Relaxed structures: BaPtZn3

Films of BaPtZn3 with (100) faces were cut to different thicknesses. Each has the bulk's composition, and bare surfaces. The in-plane lattice was held at the bulk's, and all atoms relaxed.

The (100) surface of BaPtZn3 (I4mm), 4.4 Å film, relaxed in PBEsol:
10
Lattice="10.6628 0 0 0 4.3992 0 0 0 15.1996" pbc="T T F"
Zn 8.65 0 5.834
Zn 10.072 2.2 6.261
Ba 4.347 2.2 6.391
Zn 7.616 2.2 6.975
Pt 6.513 0 7.237
Pt 1.182 2.2 7.963
Zn 2.285 0 8.225
Ba 9.678 0 8.809
Zn 4.74 0 8.938
Zn 3.319 2.2 9.366

The (100) surface of BaPtZn3 (I4mm), 6.6 Å film, relaxed in PBEsol:
15
Lattice="10.6628 0 0 0 4.3992 0 0 0 17.3992" pbc="T T F"
Zn 2.499 0 6.486
Ba 5.273 2.2 6.533
Zn 9.473 2.2 6.454
Pt 1.304 2.2 6.588
Zn 8.083 0 6.794
Ba 0.122 0 8.7
Zn 3.962 0 8.7
Pt 6.441 0 8.7
Zn 2.657 2.2 8.7
Zn 7.831 2.2 8.7
Zn 8.083 0 10.606
Pt 1.304 2.2 10.811
Zn 2.499 0 10.913
Ba 5.273 2.2 10.867
Zn 9.473 2.2 10.945

The (100) surface of BaPtZn3 (I4mm), 8.8 Å film, relaxed in PBEsol:
20
Lattice="10.6628 0 0 0 4.3992 0 0 0 19.5988" pbc="T T F"
Ba 4.776 2.2 6.021
Zn 1.309 0 6.55
Zn 8.793 0 6.865
Zn 10.304 2.2 6.853
Pt 2.106 2.2 7.567
Pt 6.247 0 7.673
Zn 7.858 2.2 7.746
Zn 3.555 0 8.236
Ba 0.239 0 9.569
Zn 7.884 0 9.58
Zn 2.553 2.2 10.018
Ba 5.571 2.2 10.03
Zn 8.886 2.2 11.362
Zn 2.526 0 11.853
Pt 0.915 2.2 11.925
Pt 7.437 0 12.032
Zn 4.973 0 12.746
Zn 3.462 2.2 12.734
Zn 6.641 2.2 13.049
Ba 10.107 0 13.578
